Relaxed structures: Al2TiO5

In Al2TiO5, every Ti atom was replaced by Si, Ge or Zr. Each began in the structure of Al2TiO5, and the atoms and the lattice relaxed within its symmetry.

Al2SiO5 (Cmcm), relaxed in r2SCAN+D3(BJ):
{"group": "Cmcm", "cell": {"a": 3.523, "b": 9.154, "c": 9.06}, "sites": [["Al", "8f", 0, 0.1355, 0.5672], ["O", "4c", 0, 0.2608, 0.75], ["O", "8f", 0, 0.0549, 0.1182], ["O", "8f", 0, 0.3132, 0.0895], ["Si", "4c", 0, 0.1846, 0.25]]}

Al2GeO5 (Cmcm), relaxed in r2SCAN+D3(BJ):
{"group": "Cmcm", "cell": {"a": 3.573, "b": 9.312, "c": 9.405}, "sites": [["Al", "8f", 0, 0.1371, 0.5618], ["Ge", "4c", 0, 0.1838, 0.25], ["O", "4c", 0, 0.2462, 0.75], ["O", "8f", 0, 0.0497, 0.1146], ["O", "8f", 0, 0.3123, 0.078]]}

Al2ZrO5 (Cmcm), unstable to distortion according to a learned potential, relaxed in r2SCAN+D3(BJ):
{"group": "Cmcm", "cell": {"a": 3.627, "b": 9.513, "c": 10.251}, "sites": [["Al", "8f", 0, 0.137, 0.5468], ["O", "4c", 0, 0.2191, 0.75], ["O", "8f", 0, 0.0398, 0.1124], ["O", "8f", 0, 0.3107, 0.0604], ["Zr", "4c", 0, 0.188, 0.25]]}

Al2SiO5 (Cmcm), held on the lattice of Al2TiO5, relaxed in r2SCAN:
{"group": "Cmcm", "cell": {"a": 3.592, "b": 9.347, "c": 9.671}, "sites": [["Al", "8f", 0, 0.1372, 0.5631], ["O", "4c", 0, 0.2654, 0.75], ["O", "8f", 0, 0.052, 0.1177], ["O", "8f", 0, 0.3082, 0.0886], ["Si", "4c", 0, 0.1765, 0.25]]}

Al2SiO5 (Cmcm), held on the lattice of Al2TiO5, relaxed in r2SCAN+D3(BJ):
{"group": "Cmcm", "cell": {"a": 3.586, "b": 9.317, "c": 9.637}, "sites": [["Al", "8f", 0, 0.1371, 0.5634], ["O", "4c", 0, 0.2648, 0.75], ["O", "8f", 0, 0.0523, 0.1178], ["O", "8f", 0, 0.3086, 0.0888], ["Si", "4c", 0, 0.1772, 0.25]]}
